Relaxed structures: MnCuZnAl

In MnCuZnAl at 8 GPa, every Mn atom was replaced by Fe, Co or Re. Each began in the structure of MnCuZnAl, and the atoms and the lattice relaxed at 8 GPa within its symmetry.

FeCuZnAl (P4mm), at 8 GPa, spin-polarized, relaxed in PBE (VASP):
{"group": "P4mm", "cell": {"a": 2.671, "c": 6.862}, "sites": [["Al", "1b", 0.5, 0.5, 0.747], ["Cu", "1a", 0, 0, 0.9981], ["Fe", "1a", 0, 0, 0.5033], ["Zn", "1b", 0.5, 0.5, 0.2516]]}

CoCuZnAl (P4mm), at 8 GPa, spin-polarized, relaxed in PBE (VASP):
{"group": "P4mm", "cell": {"a": 2.839, "c": 5.881}, "sites": [["Al", "1b", 0.5, 0.5, 0.7332], ["Co", "1a", 0, 0, 0.51], ["Cu", "1a", 0, 0, 0.9982], ["Zn", "1b", 0.5, 0.5, 0.2585]]}

ReCuZnAl (P4mm), at 8 GPa, relaxed in PBE (VASP):
{"group": "P4mm", "cell": {"a": 2.693, "c": 7.339}, "sites": [["Al", "1b", 0.5, 0.5, 0.7634], ["Cu", "1a", 0, 0, 0.9981], ["Re", "1a", 0, 0, 0.5028], ["Zn", "1b", 0.5, 0.5, 0.2357]]}
